Crystal record: Cd6SeS5 (P-62m)

This crystal was built from MgSe (P63mc) by relaxing it anew from the NiAs type structure, then replacing 83.3% of the Se by S in an ordered pattern, then replacing Mg by Cd.

Method
Structure relaxed by HSE06 in our DFT code. Relaxed separately: r2SCAN (our DFT code) and the machine-learned potential PET-OMat-S+D3(BJ).

Computing times, on virtual CPUs of a shared AMD EPYC server
Method | k-points | One run
HSE06 (our DFT code) | 4×5×5 | 98 s on 6 CPUs
HSE06 (VASP) | 3×3×3 | not given
r2SCAN (our DFT code) | 4×5×5 | 88 s on 1 CPU
mBJ (VASP) | 4×5×5 | not given
TASK (VASP) | 4×5×5 | not given
HSEsol (VASP) | 3×3×3 | not given
PET-OMat-S+D3(BJ) | n/a | under 1 s on 1 CPU
One run is the wall time to compute the 12-atom cell from scratch, at fixed geometry with those k-points, plus any analysis of its bands, orbitals and charges, which differs between methods. Semilocal runs correct the energies, forces and stresses of HSE06 (VASP) for a coarse k-mesh, and a single run's time leaves them out.

The formation energy's elemental references include the S8 molecule.

Structure
The crystal is hexagonal (P-62m). Its primitive cell in extended XYZ format, in Å:
12
Lattice="0 0 6.4806 0 6.707 0 -5.8084 -3.3535 0" pbc="T T T"
Cd 0 6.643 6.466
Cd -3.817 0.032 6.466
Cd -1.992 3.386 6.466
Cd 0 6.643 3.255
Cd -3.817 0.032 3.255
Cd -1.992 3.386 3.255
Se 0 2.236 1.62
S -3.872 2.236 1.62
S -1.936 -1.118 1.62
S -3.87 4.47 4.86
S -1.938 1.117 4.86
S 0 4.473 4.86

Properties
Property | HSE06 | r2SCAN | PET-OMat-S+D3(BJ)
Band gap (eV) | 1.46 | 1.11 | n/a
Formation energy (eV/atom) | −0.601 | −0.683 | −0.559
Volume per atom (Å³) | 21.04 | 21.04 | 20.79
Bulk modulus (GPa) | n/a | n/a | 73

In HSE06 the gap is nearly direct; the valence edge is mainly S p and Se p; the conduction edge is mainly Cd s and S s. WC in the program GPAW disagrees on the band gap, giving 0.33 eV. All-electron WC in the program Elk disagrees on the band gap, giving 0.34 eV.

Stability
At 0 K, PBEsol in our DFT code finds no imaginary vibration at the zone centre.